Triclinic Zn3Cu3S5Se from first principles

Zn3Cu3S5Se was derived from Zn6S5Se (R3; itself made from ZnS by substitution) by replacing 50% of the Zn by Mg in an ordered pattern, then replacing Mg by Cu.

Method
r2SCAN: meta-GGA DFT (VASP), gave the structure
HSE06: hybrid DFT (VASP), at the r2SCAN geometry
PBEsol: plane-wave DFT (VASP), relaxed for itself
SevenNet-l3i5: machine-learned potential, relaxed for itself

Computing times, on virtual CPUs of a shared AMD EPYC server
Method | k-points | One run
r2SCAN (VASP) | 6×6×6 | 8.7 min on 16 CPUs
PBEsol (VASP) | 6×6×6 | 4.1 min on 8 CPUs
HSE06 (VASP) | 6×6×6 | 2.6 h on 16 CPUs
SevenNet-l3i5 | n/a | under 1 s on 1 CPU
One run is the wall time to compute the 12-atom cell from scratch, at fixed geometry with those k-points, plus any analysis of its bands, orbitals and charges, which differs between methods. HSE06 (VASP) takes its exact exchange from every second k-point along each axis.

The formation energy's elemental references include the S8 molecule. HSE06 tends to make a metal's bands too wide and its moments too large, so a GGA is often nearer to measurement. The density of states is a broadened average over interpolated bands, and can be 20% or more from the value at the Fermi level itself.

Structure
The crystal is triclinic (P1). Its primitive cell in extended XYZ format, in Å:
12
Lattice="-0.0382 6.246 -3.7973 -3.2717 6.2132 1.83 3.2061 6.1962 1.8336" pbc="T T T"
S -1.144 8.545 -1.989
S -0.045 5.409 0.012
S 2.144 8.583 -0.051
S -1.182 8.535 1.837
S -0.095 11.648 -0.12
Zn -1.133 6.239 -1.848
Zn 2.093 6.276 -0.087
Zn -0.072 9.327 -0.077
Cu -0.017 3.141 -0.001
Cu -0.093 15.437 -0.133
Cu -1.023 6.323 1.836
Se -0.029 17.808 -0.147

Properties
Formation energy (eV/atom): r2SCAN gives −0.554, PBEsol gives −0.441, SevenNet-l3i5 gives −0.420
Volume per atom (Å³): r2SCAN gives 18.89, PBEsol gives 18.51, SevenNet-l3i5 gives 19.51
Density of states within 0.4 eV of E_F (states/eV per atom): r2SCAN gives 0.56, HSE06 gives 0.41, PBEsol gives 0.55

It has no band gap in r2SCAN, and the states at the Fermi level are mainly Cu d and S p. It has none in HSE06 either.